Relaxed structures: CuCo2O4

A uniaxial stress strained CuCo2O4 along [0001]. Positive strain is tensile. Indices refer to the conventional cell of the ordered crystal (R3m). On the cubic axes of the simpler crystal in which Co and Cu aren't told apart, [0001] is of the type <111>. The atoms and the rest of the lattice relaxed, so that the only stress is the imposed one.

CuCo2O4 (R3m), spin-polarized, relaxed in PBEsol (VASP):
{"group": "R3m", "cell": {"a": 5.646, "c": 14.11}, "sites": [["Co", "3a", 0, 0, 0.7503], ["Co", "9b", 0.0016, 0.5008, 0.8751], ["Cu", "3a", 0, 0, 0.0005], ["Cu", "3a", 0, 0, 0.3751], ["O", "3a", 0, 0, 0.139], ["O", "3a", 0, 0, 0.6131], ["O", "9b", 0.0216, 0.5108, 0.1335], ["O", "9b", 0.1818, 0.3635, 0.9487]]}

CuCo2O4 (R3m), +1% uniaxial strain along [0001], spin-polarized, relaxed in PBEsol (VASP):
{"group": "R3m", "cell": {"a": 5.627, "c": 14.251}, "sites": [["Co", "3a", 0, 0, 0.2504], ["Co", "9b", 0.1674, 0.3347, 0.4582], ["Cu", "3a", 0, 0, 0.6251], ["Cu", "3a", 0, 0, 0.9983], ["O", "3a", 0, 0, 0.387], ["O", "3a", 0, 0, 0.8607], ["O", "9b", 0.03, 0.515, 0.3848], ["O", "9b", 0.1775, 0.355, 0.1998]]}

CuCo2O4 (R3m), +2% uniaxial strain along [0001], spin-polarized, relaxed in PBEsol (VASP):
{"group": "R3m", "cell": {"a": 5.608, "c": 14.392}, "sites": [["Co", "3a", 0, 0, 0.7489], ["Co", "9b", 0.0012, 0.5006, 0.8751], ["Cu", "3a", 0, 0, 0.0027], ["Cu", "3a", 0, 0, 0.3748], ["O", "3a", 0, 0, 0.1395], ["O", "3a", 0, 0, 0.6129], ["O", "9b", 0.0217, 0.5108, 0.1335], ["O", "9b", 0.1816, 0.3632, 0.9484]]}

CuCo2O4 (R3m), +3% uniaxial strain along [0001], spin-polarized, relaxed in PBEsol (VASP):
{"group": "R3m", "cell": {"a": 5.589, "c": 14.533}, "sites": [["Co", "3a", 0, 0, 0.2517], ["Co", "9b", 0.1672, 0.3344, 0.4582], ["Cu", "3a", 0, 0, 0.6253], ["Cu", "3a", 0, 0, 0.9963], ["O", "3a", 0, 0, 0.3873], ["O", "3a", 0, 0, 0.8602], ["O", "9b", 0.0298, 0.5149, 0.3851], ["O", "9b", 0.1775, 0.355, 0.1998]]}

CuCo2O4 (R3m), +3% uniaxial strain along [0001], other dimensions held, spin-polarized, relaxed in PBEsol (VASP):
{"group": "R3m", "cell": {"a": 5.646, "c": 14.533}, "sites": [["Co", "3a", 0, 0, 0.7496], ["Co", "9b", 0.0015, 0.5007, 0.8752], ["Cu", "3a", 0, 0, 0.0019], ["Cu", "3a", 0, 0, 0.3748], ["O", "3a", 0, 0, 0.1399], ["O", "3a", 0, 0, 0.6126], ["O", "9b", 0.0223, 0.5112, 0.1339], ["O", "9b", 0.1822, 0.3643, 0.948]]}
